Relaxed structures: ZrPtIn

Films of ZrPtIn with (110) faces were cut to different thicknesses. Each has the bulk's composition, and bare surfaces. The in-plane lattice was held at the bulk's, and all atoms relaxed.

The (110) surface of ZrPtIn (F-43m), 4.5 Å film, relaxed in r2SCAN:
6
Lattice="6.4102 0 0 0 4.5327 0 0 0 15.2473" pbc="T T F"
In 0.073 2.266 6.181
Pt 4.712 0 6.493
Zr 3.228 2.266 6.881
Zr 0.023 0 8.366
Pt 1.507 2.266 8.755
In 3.278 0 9.066

The (110) surface of ZrPtIn (F-43m), 4.5 Å film, relaxed in PBEsol:
6
Lattice="6.3652 0 0 0 4.5009 0 0 0 15.2473" pbc="T T F"
In 0.066 2.25 6.21
Pt 4.673 0 6.489
Zr 3.217 2.25 6.894
Zr 0.035 0 8.353
Pt 1.49 2.25 8.758
In 3.249 0 9.037

The (110) surface of ZrPtIn (F-43m), 6.7 Å film, relaxed in r2SCAN:
9
Lattice="6.4102 0 0 0 4.5327 0 0 0 17.4946" pbc="T T F"
In 6.397 2.266 6.43
Pt 4.8 0 6.616
Zr 3.264 2.266 6.616
In 3.128 0 8.747
Zr 6.375 0 8.747
Pt 1.639 2.266 8.747
Pt 4.8 0 10.879
Zr 3.264 2.266 10.878
In 6.397 2.266 11.065

The (110) surface of ZrPtIn (F-43m), 6.7 Å film, relaxed in PBEsol:
9
Lattice="6.3652 0 0 0 4.5009 0 0 0 17.4946" pbc="T T F"
In 6.354 2.25 6.452
Pt 4.764 0 6.615
Zr 3.244 2.25 6.633
In 3.111 0 8.747
Zr 6.33 0 8.747
Pt 1.617 2.25 8.747
Pt 4.764 0 10.88
Zr 3.244 2.25 10.861
In 6.354 2.25 11.043

The (110) surface of ZrPtIn (F-43m), 9.0 Å film, relaxed in r2SCAN:
12
Lattice="6.4102 0 0 0 4.5327 0 0 0 19.7418" pbc="T T F"
In 6.392 2.266 6.426
Pt 4.798 0 6.617
Zr 3.298 2.266 6.661
Zr 6.387 0 8.728
Pt 1.609 2.266 8.708
In 3.157 0 8.819
In 6.362 2.266 10.922
Pt 4.814 0 11.034
Zr 3.182 2.266 11.014
Zr 0.093 0 13.08
Pt 1.593 2.266 13.125
In 3.187 0 13.316

The (110) surface of ZrPtIn (F-43m), 9.0 Å film, relaxed in PBEsol:
12
Lattice="6.3652 0 0 0 4.5009 0 0 0 19.7418" pbc="T T F"
In 6.353 2.25 6.455
Pt 4.76 0 6.621
Zr 3.277 2.25 6.68
Zr 6.339 0 8.739
Pt 1.596 2.25 8.718
In 3.136 0 8.822
In 6.319 2.25 10.92
Pt 4.778 0 11.024
Zr 3.156 2.25 11.003
Zr 0.095 0 13.062
Pt 1.577 2.25 13.121
In 3.17 0 13.287

The (110) surface of ZrPtIn (F-43m), 11.2 Å film, relaxed in r2SCAN:
15
Lattice="6.4102 0 0 0 4.5327 0 0 0 21.9891" pbc="T T F"
In 0.033 2.266 6.369
Pt 4.831 0 6.584
Zr 3.329 2.266 6.693
Zr 6.364 0 8.74
Pt 1.588 2.266 8.708
In 3.141 0 8.801
Pt 4.784 0 10.995
Zr 3.154 2.266 10.995
In 6.377 2.266 10.995
In 3.141 0 13.188
Zr 6.364 0 13.249
Pt 1.588 2.266 13.281
Zr 3.329 2.266 15.296
Pt 4.831 0 15.405
In 0.033 2.266 15.62

The (110) surface of ZrPtIn (F-43m), 11.2 Å film, relaxed in PBEsol:
15
Lattice="6.3652 0 0 0 4.5009 0 0 0 21.9891" pbc="T T F"
In 0.032 2.25 6.416
Pt 4.791 0 6.6
Zr 3.308 2.25 6.721
Pt 1.575 2.25 8.726
In 3.12 0 8.813
Zr 6.319 0 8.753
Pt 4.753 0 10.995
Zr 3.137 2.25 10.995
In 6.336 2.25 10.995
In 3.12 0 13.176
Zr 6.319 0 13.236
Pt 1.575 2.25 13.263
Zr 3.308 2.25 15.268
Pt 4.791 0 15.39
In 0.032 2.25 15.573
